Relaxed structures: CdMg4S3Te2

In CdMg4S3Te2, every Mg atom was replaced by Be or Hg. Each began in the structure of CdMg4S3Te2, and the atoms and the lattice relaxed within its symmetry.

CdMg4S3Te2 (Imm2), relaxed in PBEsol (VASP):
{"group": "Imm2", "cell": {"a": 4.276, "b": 4.282, "c": 29.17}, "sites": [["Cd", "2a", 0, 0, 0.4045], ["Mg", "2a", 0, 0, 0.1994], ["Mg", "2a", 0, 0, 0.6135], ["Mg", "2a", 0, 0, 0.7853], ["Mg", "2a", 0, 0, 0.9959], ["S", "2b", 0, 0.5, 0.1573], ["S", "2b", 0, 0.5, 0.7422], ["S", "2b", 0, 0.5, 0.9528], ["Te", "2b", 0, 0.5, 0.3443], ["Te", "2b", 0, 0.5, 0.5549]]}

CdMg4S3Te2 (Imm2), relaxed in mBEEF (VASP):
{"group": "Imm2", "cell": {"a": 4.265, "b": 4.28, "c": 29.632}, "sites": [["Cd", "2b", 0, 0.5, 0.596], ["Mg", "2b", 0, 0.5, 0.0031], ["Mg", "2b", 0, 0.5, 0.2144], ["Mg", "2b", 0, 0.5, 0.3871], ["Mg", "2b", 0, 0.5, 0.8007], ["S", "2a", 0, 0, 0.3432], ["S", "2a", 0, 0, 0.5463], ["S", "2a", 0, 0, 0.7578], ["Te", "2a", 0, 0, 0.1564], ["Te", "2a", 0, 0, 0.945]]}

CdMg4S3Te2 (Imm2), relaxed in WC (SIESTA):
{"group": "Imm2", "cell": {"a": 4.296, "b": 4.314, "c": 29.186}, "sites": [["Cd", "2a", 0, 0, 0.4046], ["Mg", "2a", 0, 0, 0.1997], ["Mg", "2a", 0, 0, 0.6125], ["Mg", "2a", 0, 0, 0.7865], ["Mg", "2a", 0, 0, 0.9953], ["S", "2b", 0, 0.5, 0.1571], ["S", "2b", 0, 0.5, 0.7429], ["S", "2b", 0, 0.5, 0.952], ["Te", "2b", 0, 0.5, 0.3453], ["Te", "2b", 0, 0.5, 0.5542]]}

CdBe4S3Te2 (Imm2), relaxed in PBEsol (VASP):
{"group": "Imm2", "cell": {"a": 3.722, "b": 3.774, "c": 27.143}, "sites": [["Be", "2b", 0, 0.5, 0.222], ["Be", "2b", 0, 0.5, 0.385], ["Be", "2b", 0, 0.5, 0.8038], ["Be", "2b", 0, 0.5, 0.9941], ["Cd", "2b", 0, 0.5, 0.5946], ["S", "2a", 0, 0, 0.3447], ["S", "2a", 0, 0, 0.5337], ["S", "2a", 0, 0, 0.7633], ["Te", "2a", 0, 0, 0.1688], ["Te", "2a", 0, 0, 0.9398]]}

CdBe4S3Te2 (Imm2), relaxed in mBEEF (VASP):
{"group": "Imm2", "cell": {"a": 3.737, "b": 3.792, "c": 27.37}, "sites": [["Be", "2b", 0, 0.5, 0.2214], ["Be", "2b", 0, 0.5, 0.3859], ["Be", "2b", 0, 0.5, 0.804], ["Be", "2b", 0, 0.5, 0.9935], ["Cd", "2b", 0, 0.5, 0.5949], ["S", "2a", 0, 0, 0.3451], ["S", "2a", 0, 0, 0.5336], ["S", "2a", 0, 0, 0.763], ["Te", "2a", 0, 0, 0.1686], ["Te", "2a", 0, 0, 0.9399]]}

CdHg4S3Te2 (Imm2), relaxed in r2SCAN (VASP):
{"group": "Imm2", "cell": {"a": 4.401, "b": 4.402, "c": 30.571}, "sites": [["Cd", "2b", 0, 0.5, 0.5953], ["Hg", "2b", 0, 0.5, 0.0045], ["Hg", "2b", 0, 0.5, 0.2091], ["Hg", "2b", 0, 0.5, 0.3905], ["Hg", "2b", 0, 0.5, 0.7997], ["S", "2a", 0, 0, 0.3449], ["S", "2a", 0, 0, 0.551], ["S", "2a", 0, 0, 0.7551], ["Te", "2a", 0, 0, 0.1523], ["Te", "2a", 0, 0, 0.9477]]}

CdHg4S3Te2 (Imm2), relaxed in mBEEF (VASP):
{"group": "Imm2", "cell": {"a": 4.388, "b": 4.389, "c": 30.69}, "sites": [["Cd", "2a", 0, 0, 0.5957], ["Hg", "2a", 0, 0, 0.0028], ["Hg", "2a", 0, 0, 0.2077], ["Hg", "2a", 0, 0, 0.3921], ["Hg", "2a", 0, 0, 0.7998], ["S", "2b", 0, 0.5, 0.3458], ["S", "2b", 0, 0.5, 0.5505], ["S", "2b", 0, 0.5, 0.7549], ["Te", "2b", 0, 0.5, 0.1528], ["Te", "2b", 0, 0.5, 0.9478]]}

CdHg4S3Te2 (Imm2), relaxed in WC (SIESTA):
{"group": "Imm2", "cell": {"a": 4.336, "b": 4.345, "c": 29.919}, "sites": [["Cd", "2a", 0, 0, 0.5945], ["Hg", "2a", 0, 0, 0.005], ["Hg", "2a", 0, 0, 0.2098], ["Hg", "2a", 0, 0, 0.3901], ["Hg", "2a", 0, 0, 0.8001], ["S", "2b", 0, 0.5, 0.345], ["S", "2b", 0, 0.5, 0.5503], ["S", "2b", 0, 0.5, 0.7554], ["Te", "2b", 0, 0.5, 0.1525], ["Te", "2b", 0, 0.5, 0.9475]]}
